Relaxed structures: Cs2HfBrI5

In Cs2HfBrI5, one Cs atom in 8 was replaced by Rb or Sr. All runs used one cell of 36 atoms, in which the atoms and the lattice relaxed.

Cs2HfBrI5 (I4mm), relaxed in r2SCAN+rVV10:
{"group": "I4mm", "cell": {"a": 8.161, "c": 11.325}, "sites": [["Br", "2a", 0, 0, 0.0173], ["Cs", "4b", 0, 0.5, 0.0002], ["Hf", "2a", 0, 0, 0.2459], ["I", "2a", 0, 0, 0.4973], ["I", "8c", 0.2468, 0.2468, 0.2503]]}

Rb substituting for Cs in Cs2HfBrI5 (I4mm), 1 in 8, relaxed in r2SCAN:
{"group": "Fmm2", "cell": {"a": 16.622, "b": 16.64, "c": 23.051}, "sites": [["Br", "8c", 0, 0.2483, 0.2397], ["Br", "8d", 0.2476, 0, 0.9886], ["Cs", "4a", 0, 0, 0.2501], ["Cs", "4a", 0, 0, 0.5005], ["Cs", "4a", 0, 0, 0.9995], ["Cs", "8b", 0.25, 0.25, 0.25], ["Cs", "8b", 0.25, 0.25, 0.4999], ["Hf", "8c", 0, 0.2499, 0.6274], ["Hf", "8d", 0.2488, 0, 0.8762], ["I", "8c", 0, 0.2489, 0.5033], ["I", "8d", 0.25, 0, 0.2524], ["I", "16e", 0.121, 0.1278, 0.6266], ["I", "16e", 0.1218, 0.1288, 0.1248], ["I", "16e", 0.127, 0.1213, 0.8735], ["I", "16e", 0.1294, 0.1214, 0.3753], ["Rb", "4a", 0, 0, 0.7497]]}

Rb substituting for Cs in Cs2HfBrI5 (I4mm), 1 in 8, relaxed in PBEsol:
{"group": "Fmm2", "cell": {"a": 16.246, "b": 16.26, "c": 22.553}, "sites": [["Br", "8c", 0, 0.2485, 0.2414], ["Br", "8d", 0.2481, 0, 0.9907], ["Cs", "4a", 0, 0, 0.25], ["Cs", "4a", 0, 0, 0.5003], ["Cs", "4a", 0, 0, 0.9996], ["Cs", "8b", 0.25, 0.25, 0.25], ["Cs", "8b", 0.25, 0.25, 0.4999], ["Hf", "8c", 0, 0.25, 0.6274], ["Hf", "8d", 0.2491, 0, 0.8765], ["I", "8c", 0, 0.2492, 0.5017], ["I", "8d", 0.2499, 0, 0.251], ["I", "16e", 0.1228, 0.1262, 0.6262], ["I", "16e", 0.1235, 0.127, 0.1247], ["I", "16e", 0.1256, 0.1231, 0.8737], ["I", "16e", 0.1274, 0.1232, 0.3752], ["Rb", "4a", 0, 0, 0.7498]]}

Rb substituting for Cs in Cs2HfBrI5 (I4mm), 1 in 8, relaxed in r2SCAN+rVV10:
{"group": "Fmm2", "cell": {"a": 16.306, "b": 16.321, "c": 22.57}, "sites": [["Br", "8c", 0, 0.2483, 0.2421], ["Br", "8d", 0.2481, 0, 0.9913], ["Cs", "4a", 0, 0, 0.2501], ["Cs", "4a", 0, 0, 0.5003], ["Cs", "4a", 0, 0, 0.9995], ["Cs", "8b", 0.25, 0.25, 0.25], ["Cs", "8b", 0.25, 0.25, 0.4999], ["Hf", "8c", 0, 0.2499, 0.1276], ["Hf", "8d", 0.2491, 0, 0.8765], ["I", "8c", 0, 0.2493, 0.5014], ["I", "8d", 0.25, 0, 0.2507], ["I", "16e", 0.1228, 0.126, 0.6263], ["I", "16e", 0.1237, 0.1268, 0.1246], ["I", "16e", 0.1254, 0.1231, 0.8734], ["I", "16e", 0.1272, 0.1233, 0.3751], ["Rb", "4a", 0, 0, 0.7498]]}

Sr substituting for Cs in Cs2HfBrI5 (I4mm), 1 in 8, relaxed in r2SCAN:
{"group": "Fmm2", "cell": {"a": 16.705, "b": 16.89, "c": 22.444}, "sites": [["Br", "8c", 0, 0.2233, 0.5156], ["Br", "8d", 0.2291, 0, 0.2531], ["Cs", "4a", 0, 0, 0.2477], ["Cs", "4a", 0, 0, 0.505], ["Cs", "4a", 0, 0, 0.9962], ["Cs", "8b", 0.25, 0.25, 0.2503], ["Cs", "8b", 0.25, 0.25, 0.4979], ["Hf", "8c", 0, 0.2436, 0.6301], ["Hf", "8d", 0.2485, 0, 0.3668], ["I", "8c", 0, 0.2335, 0.2545], ["I", "8d", 0.2363, 0, 0.9941], ["I", "16e", 0.1171, 0.1182, 0.646], ["I", "16e", 0.1222, 0.1388, 0.1196], ["I", "16e", 0.1227, 0.1143, 0.8559], ["I", "16e", 0.1322, 0.1222, 0.3788], ["Sr", "4a", 0, 0, 0.7492]]}

Sr substituting for Cs in Cs2HfBrI5 (I4mm), 1 in 8, relaxed in PBEsol:
{"group": "Fmm2", "cell": {"a": 16.335, "b": 16.51, "c": 21.952}, "sites": [["Br", "8c", 0, 0.2239, 0.5136], ["Br", "8d", 0.2285, 0, 0.2511], ["Cs", "4a", 0, 0, 0.2477], ["Cs", "4a", 0, 0, 0.5054], ["Cs", "4a", 0, 0, 0.9961], ["Cs", "8b", 0.25, 0.25, 0.2502], ["Cs", "8b", 0.25, 0.25, 0.4981], ["Hf", "8c", 0, 0.244, 0.63], ["Hf", "8d", 0.248, 0, 0.3667], ["I", "8c", 0, 0.2337, 0.2561], ["I", "8d", 0.237, 0, 0.9957], ["I", "16e", 0.1186, 0.1171, 0.646], ["I", "16e", 0.1215, 0.1156, 0.8558], ["I", "16e", 0.1237, 0.1366, 0.1198], ["I", "16e", 0.1303, 0.1241, 0.379], ["Sr", "4a", 0, 0, 0.7496]]}

Sr substituting for Cs in Cs2HfBrI5 (I4mm), 1 in 8, relaxed in r2SCAN+rVV10:
{"group": "Fmm2", "cell": {"a": 16.389, "b": 16.451, "c": 22.015}, "sites": [["Br", "8c", 0, 0.2329, 0.5102], ["Br", "8d", 0.2333, 0, 0.2522], ["Cs", "4a", 0, 0, 0.2486], ["Cs", "4a", 0, 0, 0.5039], ["Cs", "4a", 0, 0, 0.997], ["Cs", "8b", 0.25, 0.25, 0.2502], ["Cs", "8b", 0.25, 0.25, 0.4994], ["Hf", "8c", 0, 0.2471, 0.6273], ["Hf", "8d", 0.2471, 0, 0.3687], ["I", "8c", 0, 0.2381, 0.2545], ["I", "8d", 0.2425, 0, 0.998], ["I", "16e", 0.1193, 0.1187, 0.6406], ["I", "16e", 0.1221, 0.1171, 0.8608], ["I", "16e", 0.1239, 0.1322, 0.1215], ["I", "16e", 0.1286, 0.1248, 0.3781], ["Sr", "4a", 0, 0, 0.7494]]}
